Relaxed structures: CsSnIBr2

Superlattices of CsSnIBr2 and CsSnBr2Cl were built with (001) interfaces. Each has n planes of I and then n of Cl, and n was varied. Each stands free: its atoms and lattice relaxed, so the two kinds of layer share one in-plane lattice. The two pure crystals are given unstrained, in the same structure.

Cs2Sn2IBr4Cl (P4/mmm), 1 + 1 superlattice, unstable to distortion according to a learned potential, relaxed in PBEsol (GPAW):
{"group": "P4/mmm", "cell": {"a": 5.785, "c": 11.694}, "sites": [["Br", "4i", 0, 0.5, 0.23], ["Cl", "1a", 0, 0, 0], ["Cs", "1c", 0.5, 0.5, 0], ["Cs", "1d", 0.5, 0.5, 0.5], ["I", "1b", 0, 0, 0.5], ["Sn", "2g", 0, 0, 0.2321]]}

Cs2Sn2IBr4Cl (P4/mmm), 2 + 2 superlattice, relaxed in r2SCAN (VASP):
{"group": "P4/mmm", "cell": {"a": 5.851, "c": 23.713}, "sites": [["Br", "2e", 0, 0.5, 0.5], ["Br", "2f", 0, 0.5, 0], ["Br", "4i", 0, 0.5, 0.2277], ["Cl", "2g", 0, 0, 0.1174], ["Cs", "2h", 0.5, 0.5, 0.1186], ["Cs", "2h", 0.5, 0.5, 0.3769], ["I", "2g", 0, 0, 0.3679], ["Sn", "1a", 0, 0, 0], ["Sn", "1b", 0, 0, 0.5], ["Sn", "2g", 0, 0, 0.2309]]}

Cs2Sn2IBr4Cl (P4/mmm), 2 + 2 superlattice, relaxed in PBEsol (GPAW):
{"group": "P4/mmm", "cell": {"a": 5.785, "c": 23.436}, "sites": [["Br", "2e", 0, 0.5, 0.5], ["Br", "2f", 0, 0.5, 0], ["Br", "4i", 0, 0.5, 0.2282], ["Cl", "2g", 0, 0, 0.1175], ["Cs", "2h", 0.5, 0.5, 0.1193], ["Cs", "2h", 0.5, 0.5, 0.3781], ["I", "2g", 0, 0, 0.368], ["Sn", "1a", 0, 0, 0], ["Sn", "1b", 0, 0, 0.5], ["Sn", "2g", 0, 0, 0.2317]]}

CsSnBr2Cl (P4/mmm), unstable to distortion according to a learned potential, relaxed in PBEsol (GPAW):
{"group": "P4/mmm", "cell": {"a": 5.796, "c": 5.492}, "sites": [["Br", "2f", 0, 0.5, 0], ["Cl", "1b", 0, 0, 0.5], ["Cs", "1d", 0.5, 0.5, 0.5], ["Sn", "1a", 0, 0, 0]]}
